Relaxed structures: In4AlP4As

In In4AlP4As, every P atom was replaced by N or Sb. Each began in the structure of In4AlP4As, and the atoms and the lattice relaxed within its symmetry.

In4AlP4As (Imm2), relaxed in r2SCAN+SOC:
{"group": "Imm2", "cell": {"a": 4.135, "b": 4.146, "c": 29.291}, "sites": [["Al", "2b", 0, 0.5, 0.4025], ["As", "2a", 0, 0, 0.3566], ["In", "2b", 0, 0.5, 0.2001], ["In", "2b", 0, 0.5, 0.5985], ["In", "2b", 0, 0.5, 0.8018], ["In", "2b", 0, 0.5, 0.9968], ["P", "2a", 0, 0, 0.1494], ["P", "2a", 0, 0, 0.5477], ["P", "2a", 0, 0, 0.7511], ["P", "2a", 0, 0, 0.9454]]}

In4AlN4As (Imm2), relaxed in r2SCAN:
{"group": "Imm2", "cell": {"a": 3.512, "b": 3.671, "c": 25.828}, "sites": [["Al", "2b", 0, 0.5, 0.4193], ["As", "2a", 0, 0, 0.3602], ["In", "2b", 0, 0.5, 0.0023], ["In", "2b", 0, 0.5, 0.1918], ["In", "2b", 0, 0.5, 0.5972], ["In", "2b", 0, 0.5, 0.787], ["N", "2a", 0, 0, 0.146], ["N", "2a", 0, 0, 0.5507], ["N", "2a", 0, 0, 0.7414], ["N", "2a", 0, 0, 0.9541]]}

In4AlN4As (Imm2), relaxed in PBEsol:
{"group": "Imm2", "cell": {"a": 3.5, "b": 3.661, "c": 25.808}, "sites": [["Al", "2b", 0, 0.5, 0.4196], ["As", "2a", 0, 0, 0.3601], ["In", "2b", 0, 0.5, 0.0024], ["In", "2b", 0, 0.5, 0.1916], ["In", "2b", 0, 0.5, 0.5971], ["In", "2b", 0, 0.5, 0.7867], ["N", "2a", 0, 0, 0.146], ["N", "2a", 0, 0, 0.5508], ["N", "2a", 0, 0, 0.7412], ["N", "2a", 0, 0, 0.9544]]}

In4AlN4As (Imm2), relaxed in HSE06:
{"group": "Imm2", "cell": {"a": 3.51, "b": 3.658, "c": 25.765}, "sites": [["Al", "2b", 0, 0.5, 0.4194], ["As", "2a", 0, 0, 0.36], ["In", "2b", 0, 0.5, 0.0025], ["In", "2b", 0, 0.5, 0.1918], ["In", "2b", 0, 0.5, 0.5972], ["In", "2b", 0, 0.5, 0.7869], ["N", "2a", 0, 0, 0.1459], ["N", "2a", 0, 0, 0.5507], ["N", "2a", 0, 0, 0.7411], ["N", "2a", 0, 0, 0.9546]]}

In4AlSb4As (Imm2), relaxed in r2SCAN:
{"group": "Imm2", "cell": {"a": 4.508, "b": 4.526, "c": 31.852}, "sites": [["Al", "2a", 0, 0, 0.6054], ["As", "2b", 0, 0.5, 0.1442], ["In", "2a", 0, 0, 0.0067], ["In", "2a", 0, 0, 0.1906], ["In", "2a", 0, 0, 0.4013], ["In", "2a", 0, 0, 0.7958], ["Sb", "2b", 0, 0.5, 0.3487], ["Sb", "2b", 0, 0.5, 0.5598], ["Sb", "2b", 0, 0.5, 0.7434], ["Sb", "2b", 0, 0.5, 0.9542]]}

In4AlSb4As (Imm2), relaxed in PBEsol:
{"group": "Imm2", "cell": {"a": 4.492, "b": 4.51, "c": 31.626}, "sites": [["Al", "2a", 0, 0, 0.6055], ["As", "2b", 0, 0.5, 0.1442], ["In", "2a", 0, 0, 0.0067], ["In", "2a", 0, 0, 0.1905], ["In", "2a", 0, 0, 0.4013], ["In", "2a", 0, 0, 0.7958], ["Sb", "2b", 0, 0.5, 0.3487], ["Sb", "2b", 0, 0.5, 0.5597], ["Sb", "2b", 0, 0.5, 0.7434], ["Sb", "2b", 0, 0.5, 0.9542]]}

In4AlSb4As (Imm2), relaxed in r2SCAN+SOC:
{"group": "Imm2", "cell": {"a": 4.507, "b": 4.525, "c": 31.85}, "sites": [["Al", "2a", 0, 0, 0.6054], ["As", "2b", 0, 0.5, 0.1442], ["In", "2a", 0, 0, 0.0067], ["In", "2a", 0, 0, 0.1906], ["In", "2a", 0, 0, 0.4013], ["In", "2a", 0, 0, 0.7958], ["Sb", "2b", 0, 0.5, 0.3487], ["Sb", "2b", 0, 0.5, 0.5598], ["Sb", "2b", 0, 0.5, 0.7434], ["Sb", "2b", 0, 0.5, 0.9542]]}

In4AlSb4As (Imm2), relaxed in HSE06:
{"group": "Imm2", "cell": {"a": 4.503, "b": 4.521, "c": 31.822}, "sites": [["Al", "2a", 0, 0, 0.6053], ["As", "2b", 0, 0.5, 0.1443], ["In", "2a", 0, 0, 0.0066], ["In", "2a", 0, 0, 0.1907], ["In", "2a", 0, 0, 0.4013], ["In", "2a", 0, 0, 0.7959], ["Sb", "2b", 0, 0.5, 0.3488], ["Sb", "2b", 0, 0.5, 0.5596], ["Sb", "2b", 0, 0.5, 0.7435], ["Sb", "2b", 0, 0.5, 0.9541]]}

In4AlSb4As (Imm2), relaxed in r2SCANh:
{"group": "Imm2", "cell": {"a": 4.489, "b": 4.507, "c": 31.819}, "sites": [["Al", "2b", 0, 0.5, 0.6053], ["As", "2a", 0, 0, 0.1443], ["In", "2b", 0, 0.5, 0.0066], ["In", "2b", 0, 0.5, 0.1907], ["In", "2b", 0, 0.5, 0.4013], ["In", "2b", 0, 0.5, 0.7959], ["Sb", "2a", 0, 0, 0.3487], ["Sb", "2a", 0, 0, 0.5596], ["Sb", "2a", 0, 0, 0.7435], ["Sb", "2a", 0, 0, 0.9541]]}
